Crystal record: MgZrPd2 (Cmmm)

This crystal was built from MgZrPd2 (P4/mmm) by rearranging the Mg and Zr atoms into a pattern of space group Cmmm. Relaxed with r2SCAN (GPAW) in place of r2SCAN (VASP), this cell has proportions that differ by 5%, so its geometry is uncertain.

How was it computed?
The geometry is from r2SCAN (VASP, 450 eV cutoff) under symmetry constraints. Single-point runs followed with the hybrid HSE06 (VASP). Values from PBEsol (VASP) and the machine-learned potential PET-OMAD-S follow a separate relaxation.

Computing times, on virtual CPUs of a shared AMD EPYC server
Method | k-points | One run
r2SCAN (VASP) | 7×7×13 | not given
r2SCAN (GPAW) | 7×7×13 | 19 min on 8 CPUs
PBEsol (VASP) | 7×7×13 | not given
mBEEF (VASP) | 7×7×13 | not given
revTPSS (VASP) | 7×7×13 | not given
HSE06 (VASP) | 6×6×10 | not given
PET-OMAD-S | n/a | under 1 s on 1 CPU
One run is the wall time to compute the 8-atom cell from scratch, at fixed geometry with those k-points, plus any analysis of its bands, orbitals and charges, which differs between methods. HSE06 (VASP) takes its exact exchange from every second k-point along each axis.

HSE06 tends to make a metal's bands too wide and its moments too large, so a GGA is often nearer to measurement. The density of states is a broadened average over interpolated bands, and can be 20% or more from the value at the Fermi level itself.

Where are the atoms?
The crystal is orthorhombic, Cmmm (No. 65), with a = 6.669 Å, b = 13.558 Å, c = 3.056 Å. Its sites are Mg 4i (0, 0.1274, 0); Zr 4i (0, 0.3760, 0); Pd 4h (0.240, 0, 1/2), 4f (1/4, 1/4, 1/2).

What is known of its stability?
At 0 K, PET-OMAD-S finds no imaginary vibration in a supercell of 32 atoms.

What does the calculation predict?
Property | r2SCAN | HSE06 | PBEsol | PET-OMAD-S
Formation energy (eV/atom) | −0.673 | n/a | −0.660 | −0.679
Volume per atom (Å³) | 17.27 | n/a | 16.85 | 17.12
Bulk modulus (GPa) | n/a | n/a | n/a | 96
Density of states at E_F (states/eV per atom) | 0.62 | 0.46 | 0.61 | n/a

It has no band gap in r2SCAN, and the states at the Fermi level are mainly Zr d and Pd d. It has none in HSE06 either. The force field EAM has no result, as it relaxes the parent to another structure.